Tetragonal Zn7STe6 from first principles

Zn7STe6 was derived from Hg7STe6 (I-4m2; itself made from HgTe by substitution) by replacing Hg by Zn.

VASP relaxed the cell in r2SCAN, with PBE PAW potentials (S, Zn, Te), a 450 eV cutoff, Gaussian smearing of 0.02 eV. That geometry also served for the hybrid HSE06 (VASP). A copy was also relaxed with PBEsol (VASP).

Computing times, on virtual CPUs of a shared Intel Xeon server
Method | k-points | One run
r2SCAN (VASP) | 7×7×7 | 3.7 min on 16 CPUs
PBEsol (VASP) | 7×7×7 | 3.5 min on 4 CPUs
mBEEF (VASP) | 7×7×7 | 8.7 min on 8 CPUs
HSE06 (VASP) | 4×4×4 | 26 min on 16 CPUs
One run is the wall time to compute the 14-atom cell from scratch, at fixed geometry with those k-points, plus any analysis of its bands, orbitals and charges, which differs between methods.

Spin-orbit coupling is left out of the properties listed below, though the crystal holds Te. The formation energy's elemental references include the S8 molecule.

The crystal is tetragonal (I-4m2). Its primitive cell in extended XYZ format, in Å:
14
Lattice="0 -4.26 0 -4.26 0 0 2.13 -2.13 -20.9272" pbc="T T T"
S 0 -2.13 -10.464
Te -2.13 -4.26 -7.746
Te -2.13 -4.26 -13.181
Te 0 -2.13 -16.277
Te -2.13 -4.26 -19.378
Te -2.13 -4.26 -1.549
Te 0 -2.13 -4.65
Zn 0 -4.26 -3.098
Zn -2.13 -2.13 -6.202
Zn 0 -4.26 -9.289
Zn -2.13 -2.13 -11.638
Zn 0 -4.26 -14.725
Zn -2.13 -2.13 -17.829
Zn -2.13 -2.13 0

Band gap (eV): r2SCAN gives 1.66, HSE06 gives 2.11, PBEsol gives 1.12
Formation energy (eV/atom): r2SCAN gives −0.600, PBEsol gives −0.434
Volume per atom (Å³): r2SCAN gives 27.13, PBEsol gives 26.57
Harmonic-mean electron mass (m_e): r2SCAN gives 0.129, PBEsol gives 0.093
Harmonic-mean hole mass (m_e): r2SCAN gives 0.26, PBEsol gives 0.20

In r2SCAN the gap is direct; the valence edge is mainly Te p; the conduction edge is mainly Zn s and Te s. mBJ in the program VASP has no result, as it failed a test of convergence.

At 0 K, the machine-learned potential PET-OMat-S finds no imaginary vibration in a supercell of 56 atoms.